Relaxed structures: TlHCl2

In TlHCl2, every Tl atom was replaced by K or In. Each began in the structure of TlHCl2, and the atoms and the lattice relaxed within its symmetry.

TlHCl2 (P21/m), relaxed in rev-vdW-DF2 (VASP):
{"group": "P2_1/m", "cell": {"a": 4.671, "b": 4.512, "c": 9.899, "beta": 98.52}, "sites": [["Cl", "2e", 0.256, 0.25, 0.0685], ["Cl", "2e", 0.2766, 0.75, 0.6391], ["H", "2e", 0.4878, 0.25, 0.1643], ["Tl", "2e", 0.1828, 0.75, 0.3242]]}

TlHCl2 (P21/m), relaxed in BEEF-vdW (VASP) (doubtful: it relaxed to a cell whose proportions differ from the given one's by over 8%):
{"group": "P2_1/m", "cell": {"a": 4.731, "b": 4.698, "c": 11.258, "beta": 100.48}, "sites": [["Cl", "2e", 0.261, 0.25, 0.0869], ["Cl", "2e", 0.2888, 0.75, 0.6263], ["H", "2e", 0.4733, 0.25, 0.1779], ["Tl", "2e", 0.1668, 0.75, 0.3424]]}

TlHCl2 (P21/m), relaxed in r2SCAN+rVV10 (VASP) (doubtful: it relaxed to a cell whose proportions differ from the given one's by over 8%):
{"group": "P2_1/m", "cell": {"a": 4.757, "b": 4.511, "c": 9.212, "beta": 98.14}, "sites": [["Cl", "2e", 0.2559, 0.25, 0.05], ["Cl", "2e", 0.2641, 0.75, 0.6514], ["H", "2e", 0.49, 0.25, 0.1467], ["Tl", "2e", 0.1917, 0.75, 0.316]]}

TlHCl2 (P21/m), relaxed in vdW-DF-cx (SIESTA) (doubtful: it relaxed to a cell whose proportions differ from the given one's by over 8%):
{"group": "P2_1/m", "cell": {"a": 4.567, "b": 4.528, "c": 10.5, "beta": 100.49}, "sites": [["Cl", "2e", 0.262, 0.25, 0.0904], ["Cl", "2e", 0.2871, 0.75, 0.626], ["H", "2e", 0.488, 0.25, 0.1978], ["Tl", "2e", 0.1664, 0.75, 0.3216]]}

KHCl2 (P21/m), relaxed in BEEF-vdW (VASP):
{"group": "P2_1/m", "cell": {"a": 4.677, "b": 4.442, "c": 11.088, "beta": 97.96}, "sites": [["Cl", "2e", 0.254, 0.25, 0.0984], ["Cl", "2e", 0.2864, 0.75, 0.6344], ["H", "2e", 0.4732, 0.25, 0.1863], ["K", "2e", 0.1934, 0.75, 0.3413]]}

KHCl2 (P21/m), relaxed in vdW-DF-cx (SIESTA):
{"group": "P2_1/m", "cell": {"a": 4.673, "b": 4.438, "c": 10.232, "beta": 99.52}, "sites": [["Cl", "2e", 0.2604, 0.25, 0.0943], ["Cl", "2e", 0.2777, 0.75, 0.6322], ["H", "2e", 0.4919, 0.25, 0.2022], ["K", "2e", 0.178, 0.75, 0.3172]]}

InHCl2 (P21/m), relaxed in rev-vdW-DF2 (VASP) (doubtful):
{"group": "P2_1/m", "cell": {"a": 4.331, "b": 4.607, "c": 10.68, "beta": 99.96}, "sites": [["Cl", "2e", 0.2574, 0.75, 0.0867], ["Cl", "2e", 0.2896, 0.25, 0.6152], ["H", "2e", 0.4865, 0.75, 0.1852], ["In", "2e", 0.1613, 0.25, 0.3328]]}

InHCl2 (P21/m), relaxed in BEEF-vdW (VASP):
{"group": "P2_1/m", "cell": {"a": 4.635, "b": 4.695, "c": 11.525, "beta": 101.34}, "sites": [["Cl", "2e", 0.1748, 0.75, 0.9097], ["Cl", "2e", 0.3236, 0.75, 0.6125], ["H", "2e", 0.294, 0.75, 0.8175], ["In", "2e", 0.1999, 0.75, 0.3477]]}

InHCl2 (P21/m), relaxed in vdW-DF-cx (SIESTA):
{"group": "P2_1/m", "cell": {"a": 4.328, "b": 4.522, "c": 11.011, "beta": 99.91}, "sites": [["Cl", "2e", 0.1685, 0.75, 0.8978], ["Cl", "2e", 0.303, 0.75, 0.6076], ["H", "2e", 0.2707, 0.75, 0.7871], ["In", "2e", 0.1907, 0.75, 0.3272]]}

KHCl2 (P21/m), held on the lattice of TlHCl2, relaxed in rev-vdW-DF2 (VASP) (doubtful):
{"group": "P2_1/m", "cell": {"a": 4.668, "b": 4.513, "c": 9.911, "beta": 98.53}, "sites": [["Cl", "2e", 0.2543, 0.25, 0.0826], ["Cl", "2e", 0.2716, 0.75, 0.6392], ["H", "2e", 0.4858, 0.25, 0.1829], ["K", "2e", 0.1914, 0.75, 0.3215]]}

KHCl2 (P21/m), held on the lattice of TlHCl2, relaxed in BEEF-vdW (VASP) (doubtful: it relaxed to a cell whose proportions differ from the given one's by over 8%):
{"group": "P2_1/m", "cell": {"a": 4.731, "b": 4.7, "c": 11.249, "beta": 100.45}, "sites": [["Cl", "2e", 0.2421, 0.25, 0.1036], ["Cl", "2e", 0.2861, 0.75, 0.6311], ["H", "2e", 0.4592, 0.25, 0.1954], ["K", "2e", 0.1825, 0.75, 0.3412]]}

KHCl2 (P21/m), held on the lattice of TlHCl2, relaxed in r2SCAN+rVV10 (VASP) (doubtful: it relaxed to a cell whose proportions differ from the given one's by over 8%):
{"group": "P2_1/m", "cell": {"a": 4.765, "b": 4.499, "c": 9.222, "beta": 98.18}, "sites": [["Cl", "2e", 0.257, 0.25, 0.0654], ["Cl", "2e", 0.2691, 0.75, 0.6486], ["H", "2e", 0.4894, 0.25, 0.1689], ["K", "2e", 0.1889, 0.75, 0.31]]}

KHCl2 (P21/m), held on the lattice of TlHCl2, relaxed in vdW-DF-cx (SIESTA) (doubtful: it relaxed to a cell whose proportions differ from the given one's by over 8%):
{"group": "P2_1/m", "cell": {"a": 4.561, "b": 4.528, "c": 10.525, "beta": 100.55}, "sites": [["Cl", "2e", 0.2564, 0.25, 0.1016], ["Cl", "2e", 0.2753, 0.75, 0.627], ["H", "2e", 0.489, 0.25, 0.2105], ["K", "2e", 0.1769, 0.75, 0.3191]]}
